Relaxed structures: InGaAl2S6

In InGaAl2S6, one Al atom in 6 (site 1 of 2) was replaced by Cd, Sn or Hg. All runs used one cell of 30 atoms, in which the atoms and the lattice relaxed.

Cd substituting for Al (site 1 of 2) in InGaAl2S6 (R3), 1 in 6, spin-polarized, relaxed in r2SCAN (VASP):
30
Lattice="6.2413 0 0 3.1206 -5.4051 0 0 0 -16.9796" pbc="T T T"
Ga 3.121 -1.802 -16.734
S 5.415 -5.244 -15.709
S 8.075 -3.499 -15.709
S 5.234 -2.067 -15.709
Cd 0 0 -14.599
In 6.241 -3.603 -13.651
S 3.932 -3.672 -12.608
S 1.095 -1.569 -12.608
S 4.335 -0.164 -12.608
Al 3.121 -1.802 -11.412
Ga 0 0 -11.011
S 2.11 -3.471 -9.889
S 5.072 -1.842 -9.889
S 2.18 -0.092 -9.889
Al 6.241 -3.603 -8.765
In 3.121 -1.802 -8.01
S 7.296 -5.116 -7.063
S 4.404 -3.761 -7.063
S 7.024 -1.933 -7.063
Al 0 0 -5.893
Ga 6.241 -3.603 -5.343
S 2.203 -3.688 -4.349
S 5.213 -1.653 -4.349
S 1.945 -0.064 -4.349
Al 3.121 -1.802 -3.16
In 0 0 -2.468
S 4.166 -3.334 -1.5
S 1.271 -1.941 -1.5
S 3.925 -0.13 -1.5
Al 6.241 -3.603 -0.29

Cd substituting for Al (site 1 of 2) in InGaAl2S6 (R3), 1 in 6, spin-polarized, relaxed in PBEsol (GPAW):
30
Lattice="6.2208 0 0 3.1104 -5.3874 0 0 0 -16.9052" pbc="T T T"
Ga 3.11 -1.796 -16.655
S 5.389 -5.211 -15.623
S 8.039 -3.502 -15.623
S 5.235 -2.062 -15.623
Cd 0 0 -14.549
In 6.221 -3.592 -13.581
S 3.91 -3.671 -12.574
S 1.087 -1.55 -12.574
S 4.335 -0.166 -12.574
Al 3.11 -1.796 -11.367
Ga 0 0 -10.962
S 2.108 -3.45 -9.848
S 5.044 -1.837 -9.848
S 2.179 -0.101 -9.848
Al 6.221 -3.592 -8.727
In 3.11 -1.796 -7.973
S 7.27 -5.094 -7.038
S 4.395 -3.749 -7.038
S 6.998 -1.932 -7.038
Al 0 0 -5.864
Ga 6.221 -3.592 -5.32
S 2.205 -3.685 -4.326
S 5.199 -1.635 -4.326
S 1.927 -0.068 -4.326
Al 3.11 -1.796 -3.144
In 0 0 -2.449
S 4.15 -3.316 -1.49
S 1.274 -1.936 -1.49
S 3.907 -0.136 -1.49
Al 6.221 -3.592 -0.291

Sn substituting for Al (site 1 of 2) in InGaAl2S6 (R3), 1 in 6, spin-polarized, relaxed in r2SCAN (VASP):
30
Lattice="6.2565 0 0 3.1282 -5.4183 0 0 0 -17.0063" pbc="T T T"
Ga 3.128 -1.806 -16.821
S 5.428 -5.264 -15.748
S 8.101 -3.504 -15.748
S 5.24 -2.069 -15.748
Sn 0 0 -14.552
In 6.256 -3.612 -13.665
S 3.959 -3.673 -12.613
S 1.096 -1.592 -12.613
S 4.33 -0.153 -12.613
Al 3.128 -1.806 -11.398
Ga 0 0 -10.981
S 2.122 -3.479 -9.899
S 5.081 -1.841 -9.899
S 2.182 -0.098 -9.899
Al 6.256 -3.612 -8.773
In 3.128 -1.806 -8.007
S 7.312 -5.127 -7.074
S 4.416 -3.769 -7.074
S 7.041 -1.94 -7.074
Al 0 0 -5.912
Ga 6.256 -3.612 -5.365
S 2.208 -3.699 -4.359
S 5.227 -1.656 -4.359
S 1.949 -0.063 -4.359
Al 3.128 -1.806 -3.196
In 0 0 -2.494
S 4.177 -3.343 -1.507
S 1.273 -1.946 -1.507
S 3.935 -0.129 -1.507
Al 6.256 -3.612 -0.327

Sn substituting for Al (site 1 of 2) in InGaAl2S6 (R3), 1 in 6, spin-polarized, relaxed in PBEsol (GPAW) (doubtful):
30
Lattice="6.2475 0 0 3.1237 -5.4105 0 0 0 -16.9075" pbc="T T T"
Ga 3.124 -1.803 -16.716
S 5.456 -5.242 -15.624
S 8.06 -3.475 -15.624
S 5.227 -2.104 -15.624
Sn 0 0 -14.491
In 6.247 -3.607 -13.557
S 3.939 -3.681 -12.554
S 1.09 -1.571 -12.554
S 4.342 -0.159 -12.554
Al 3.124 -1.803 -11.341
Ga 0 0 -10.921
S 2.12 -3.463 -9.85
S 5.063 -1.844 -9.85
S 2.189 -0.104 -9.85
Al 6.247 -3.607 -8.725
In 3.124 -1.803 -7.963
S 7.299 -5.116 -7.043
S 4.415 -3.763 -7.043
S 7.029 -1.942 -7.043
Al 0 0 -5.879
Ga 6.247 -3.607 -5.333
S 2.215 -3.701 -4.335
S 5.221 -1.642 -4.335
S 1.935 -0.068 -4.335
Al 3.124 -1.803 -3.177
In 0 0 -2.475
S 4.17 -3.333 -1.5
S 1.276 -1.945 -1.5
S 3.925 -0.132 -1.5
Al 6.247 -3.607 -0.319

Hg substituting for Al (site 1 of 2) in InGaAl2S6 (R3), 1 in 6, spin-polarized, relaxed in r2SCAN (VASP):
30
Lattice="6.2473 0 0 3.1236 -5.4103 0 0 0 -16.9832" pbc="T T T"
Ga 3.124 -1.803 -16.772
S 5.473 -5.248 -15.686
S 8.056 -3.457 -15.686
S 5.213 -2.115 -15.686
Hg 0 0 -14.757
In 6.247 -3.607 -13.585
S 3.928 -3.676 -12.603
S 1.099 -1.564 -12.603
S 4.343 -0.17 -12.603
Al 3.124 -1.803 -11.4
Ga 0 0 -11.03
S 2.112 -3.476 -9.886
S 5.078 -1.843 -9.886
S 2.181 -0.091 -9.886
Al 6.247 -3.607 -8.767
In 3.124 -1.803 -8.013
S 7.302 -5.121 -7.06
S 4.408 -3.763 -7.06
S 7.032 -1.936 -7.06
Al 0 0 -5.9
Ga 6.247 -3.607 -5.356
S 2.204 -3.693 -4.345
S 5.219 -1.655 -4.345
S 1.947 -0.063 -4.345
Al 3.124 -1.803 -3.175
In 0 0 -2.483
S 4.168 -3.341 -1.49
S 1.27 -1.939 -1.49
S 3.934 -0.13 -1.49
Al 6.247 -3.607 -0.301

Hg substituting for Al (site 1 of 2) in InGaAl2S6 (R3), 1 in 6, spin-polarized, relaxed in PBEsol (GPAW):
30
Lattice="6.2292 0 0 3.1146 -5.3946 0 0 0 -16.9103" pbc="T T T"
Ga 3.115 -1.798 -16.686
S 5.451 -5.212 -15.605
S 8.018 -3.463 -15.605
S 5.219 -2.114 -15.605
Hg 0 0 -14.668
In 6.229 -3.596 -13.507
S 3.905 -3.675 -12.571
S 1.094 -1.545 -12.571
S 4.344 -0.175 -12.571
Al 3.115 -1.798 -11.355
Ga 0 0 -10.976
S 2.11 -3.457 -9.847
S 5.053 -1.839 -9.847
S 2.181 -0.099 -9.847
Al 6.229 -3.596 -8.73
In 3.115 -1.798 -7.976
S 7.278 -5.102 -7.037
S 4.401 -3.752 -7.037
S 7.008 -1.935 -7.037
Al 0 0 -5.873
Ga 6.229 -3.596 -5.331
S 2.207 -3.689 -4.326
S 5.206 -1.638 -4.326
S 1.93 -0.067 -4.326
Al 3.115 -1.798 -3.158
In 0 0 -2.467
S 4.152 -3.325 -1.486
S 1.273 -1.933 -1.486
S 3.919 -0.137 -1.486
Al 6.229 -3.596 -0.31
